Relaxed structures: Mn3FePt4

In Mn3FePt4, every Mn atom was replaced by Ni or Pd. Each began in the structure of Mn3FePt4, and the atoms and the lattice relaxed within its symmetry.

Mn3FePt4 (P4/mmm), spin-polarized, not the ground state, relaxed in r2SCAN (our DFT code):
{"group": "P4/mmm", "cell": {"a": 2.88, "c": 14.208}, "sites": [["Fe", "1b", 0, 0, 0.5], ["Mn", "1a", 0, 0, 0], ["Mn", "2g", 0, 0, 0.2511], ["Pt", "2h", 0.5, 0.5, 0.1257], ["Pt", "2h", 0.5, 0.5, 0.3783]]}

Mn3FePt4 (P4/mmm), spin-polarized, not the ground state, relaxed in HISS (our DFT code):
{"group": "P4/mmm", "cell": {"a": 2.912, "c": 14.288}, "sites": [["Fe", "1b", 0, 0, 0.5], ["Mn", "1a", 0, 0, 0], ["Mn", "2g", 0, 0, 0.2528], ["Pt", "2h", 0.5, 0.5, 0.1265], ["Pt", "2h", 0.5, 0.5, 0.3836]]}

Ni3FePt4 (P4/mmm), spin-polarized, relaxed in PBEsol (our DFT code):
{"group": "P4/mmm", "cell": {"a": 2.68, "c": 14.469}, "sites": [["Fe", "1b", 0, 0, 0.5], ["Ni", "1a", 0, 0, 0], ["Ni", "2g", 0, 0, 0.2469], ["Pt", "2h", 0.5, 0.5, 0.1233], ["Pt", "2h", 0.5, 0.5, 0.3733]]}

Ni3FePt4 (P4/mmm), spin-polarized, relaxed in HISS (our DFT code):
{"group": "P4/mmm", "cell": {"a": 2.793, "c": 14.247}, "sites": [["Fe", "1b", 0, 0, 0.5], ["Ni", "1a", 0, 0, 0], ["Ni", "2g", 0, 0, 0.2464], ["Pt", "2h", 0.5, 0.5, 0.1233], ["Pt", "2h", 0.5, 0.5, 0.3685]]}

Pd3FePt4 (P4/mmm), spin-polarized, relaxed in PBEsol (our DFT code):
{"group": "P4/mmm", "cell": {"a": 2.725, "c": 15.534}, "sites": [["Fe", "1b", 0, 0, 0.5], ["Pd", "1a", 0, 0, 0], ["Pd", "2g", 0, 0, 0.2549], ["Pt", "2h", 0.5, 0.5, 0.1268], ["Pt", "2h", 0.5, 0.5, 0.3853]]}

Pd3FePt4 (P4/mmm), spin-polarized, relaxed in LDA (VASP):
{"group": "P4/mmm", "cell": {"a": 2.707, "c": 15.406}, "sites": [["Fe", "1b", 0, 0, 0.5], ["Pd", "1a", 0, 0, 0], ["Pd", "2g", 0, 0, 0.2555], ["Pt", "2h", 0.5, 0.5, 0.1272], ["Pt", "2h", 0.5, 0.5, 0.3859]]}

Pd3FePt4 (P4/mmm), spin-polarized, relaxed in HSE06 (our DFT code):
{"group": "P4/mmm", "cell": {"a": 2.736, "c": 15.852}, "sites": [["Fe", "1b", 0, 0, 0.5], ["Pd", "1a", 0, 0, 0], ["Pd", "2g", 0, 0, 0.253], ["Pt", "2h", 0.5, 0.5, 0.1247], ["Pt", "2h", 0.5, 0.5, 0.3828]]}

Pd3FePt4 (P4/mmm), spin-polarized, relaxed in HISS (our DFT code) (doubtful):
{"group": "P4/mmm", "cell": {"a": 2.741, "c": 15.839}, "sites": [["Fe", "1b", 0, 0, 0.5], ["Pd", "1a", 0, 0, 0], ["Pd", "2g", 0, 0, 0.2503], ["Pt", "2h", 0.5, 0.5, 0.1234], ["Pt", "2h", 0.5, 0.5, 0.3802]]}

Pd3FePt4 (P4/mmm), held on the lattice of Mn3FePt4, spin-polarized, relaxed in r2SCAN (our DFT code):
{"group": "P4/mmm", "cell": {"a": 2.88, "c": 14.209}, "sites": [["Fe", "1b", 0, 0, 0.5], ["Pd", "1a", 0, 0, 0], ["Pd", "2g", 0, 0, 0.2533], ["Pt", "2h", 0.5, 0.5, 0.1262], ["Pt", "2h", 0.5, 0.5, 0.387]]}

Pd3FePt4 (P4/mmm), held on the lattice of Mn3FePt4, spin-polarized, relaxed in PBEsol (our DFT code):
{"group": "P4/mmm", "cell": {"a": 2.807, "c": 14.324}, "sites": [["Fe", "1b", 0, 0, 0.5], ["Pd", "1a", 0, 0, 0], ["Pd", "2g", 0, 0, 0.254], ["Pt", "2h", 0.5, 0.5, 0.1266], ["Pt", "2h", 0.5, 0.5, 0.3855]]}

Pd3FePt4 (P4/mmm), held on the lattice of Mn3FePt4, spin-polarized, relaxed in HISS (our DFT code) (doubtful):
{"group": "P4/mmm", "cell": {"a": 2.93, "c": 14.209}, "sites": [["Fe", "1b", 0, 0, 0.5], ["Pd", "1a", 0, 0, 0], ["Pd", "2g", 0, 0, 0.2535], ["Pt", "2h", 0.5, 0.5, 0.1269], ["Pt", "2h", 0.5, 0.5, 0.3885]]}
